Monoclinic TiMo4S8Se2 from first principles

The starting structure is that of MoS2 (R3m), with 1/5 of the Mo replaced by Ti and 1/5 of the S replaced by Se in one ordered arrangement.

Our DFT code relaxed the cell in r2SCAN+D3(BJ), with our DFT code's soft PAW datasets, plane waves to 500 eV, Gaussian smearing of 0.1 eV. That geometry also served for the hybrid HSE06+D3(BJ) (our DFT code) and the hybrid HSE03 (our DFT code). A copy was also relaxed with rVV10 (our DFT code).

Computing times, on virtual CPUs of a shared AMD EPYC server
Method | k-points | One run
r2SCAN+D3(BJ) (our DFT code) | 9×9×3 | 2 min on 2 CPUs
r2SCAN+D3(BJ) (VASP) | 9×9×3 | not given
rVV10 (our DFT code) | 9×9×3 | 84 s on 2 CPUs
r2SCAN (our DFT code) | 9×9×3 | 85 s on 2 CPUs
HSE06+D3(BJ) (our DFT code) | 9×9×3 | 1.9 min on 12 CPUs
HSE03 (our DFT code) | 9×9×3 | 1.8 min on 12 CPUs
One run is the wall time to compute the 15-atom cell from scratch, at fixed geometry with those k-points, plus any analysis of its bands, orbitals and charges, which differs between methods.

The formation energy's elemental references include the S8 molecule. HSE06+D3(BJ) tends to make a metal's bands too wide and its moments too large, so a GGA is often nearer to measurement. HSE03 tends to make a metal's bands too wide and its moments too large, so a GGA is often nearer to measurement. HSE03 is the screened hybrid HSE with about the range that was first printed for it, which is shorter than HSE06's. The density of states is a broadened average over interpolated bands, and can be 20% or more from the value at the Fermi level itself.

The crystal is monoclinic (Cm). Its primitive cell in POSCAR format:
TiMo4S8Se2
1.0
0 -3.2247 0
-7.6911 1.6124 0.2854
0.4317 0 -11.1785
S Ti Se Mo
8 1 2 4
Direct
0.416 0.832 0.4154
0.249 0.498 0.2456
0.6138 0.2276 0.0189
0.4454 0.8908 0.8514
0.8174 0.6348 0.6108
0.6501 0.3002 0.4453
0.8495 0.699 0.0516
0.0505 0.101 0.6528
0.2018 0.4035 0.5907
0.0246 0.0492 0.2254
0.2207 0.4415 0.8235
0.9978 0.9957 0.9999
0.3987 0.7974 0.2005
0.5943 0.1886 0.805
0.8004 0.6008 0.3934

Property | r2SCAN+D3(BJ) | HSE06+D3(BJ) | rVV10 | HSE03
Formation energy (eV/atom) | −1.052 | n/a | −0.941 | n/a
Volume per atom (Å³) | 18.46 | n/a | 19.14 | n/a
Density of states within 0.4 eV of E_F (states/eV per atom) | 0.28 | 0.21 | 0.32 | 0.23

It has no band gap in r2SCAN+D3(BJ). It has none in HSE06+D3(BJ) or HSE03 either.